CsScTe2 (R-3m)

CsScTe2 was derived from LiScTe2 (R-3m) by replacing Li by Cs.

How was it computed?
Structure relaxed by r2SCAN in the program VASP. Also run on that structure: the hybrid HSE06 (VASP).

Computing times, on virtual CPUs of a shared AMD EPYC server
Method | k-points | One run
r2SCAN (VASP) | 7×7×7 | not given
rSCAN (GPAW) | 7×7×7 | 7 min on 2 CPUs
mTASK (VASP) | 7×7×7 | not given
M06 (VASP) | 4×4×4 | not given
HSE06 (VASP) | 4×4×4 | not given
One run is the wall time to compute the 4-atom cell from scratch, at fixed geometry with those k-points, plus any analysis of its bands, orbitals and charges, which differs between methods.

Spin-orbit coupling is left out of the properties listed below, though the crystal holds Te. For the thermal conductivity, force constants were fitted to randomly displaced supercells, with k-meshes of their own, for the phonons' Boltzmann equation with three-phonon, four-phonon and isotope scattering. The crystal is perfect, ordered and at its 0 K volume, and conduction and scattering by electrons are left out. With r2SCAN or PBEsol, half of about 90 measured crystals came within a fifth and nine in ten within a factor of 2, not counting the softest and most anharmonic, for which no value is given. Heat that tunnels between modes is added, by Wigner's formula. Where no program gave Born charges under r2SCAN, PBEsol's were used, which in eleven tests changed a value by up to 4%. A learned potential lacks long-range dipole forces, and is typically 10 to 25% from DFT.

Where are the atoms?
The crystal is trigonal (R-3m). Its primitive cell in POSCAR format:
CsScTe2
1.0
4.3601 0 0
-2.18 -3.7759 0
0 2.5173 -8.844
Cs Sc Te
1 1 2
Direct
0 0 0
0.5 0 0.5
0.7732 0.5464 0.3196
0.2268 0.4536 0.6804

What does the calculation predict?
Method | Band gap (eV) | Formation energy (eV/atom) | Volume per atom (Å³) | Mean lattice thermal conductivity at 300 K (W/(m K))
r2SCAN | 1.17 | −1.477 | 36.40 | 2.04
HSE06 | 1.62 | n/a | n/a | n/a

In r2SCAN the gap is indirect; the valence edge is mainly Te p; the conduction edge is mainly Sc d. LDA in the program GPAW disagrees on the band gap, giving 0.52 eV. M06 typically makes a semiconductor's gap 0.5 eV too wide. The hybrid M06 in the program VASP disagrees on the band gap, giving 2.19 eV.

What is known of its stability?
At 0 K, r2SCAN finds no imaginary vibration at the zone centre.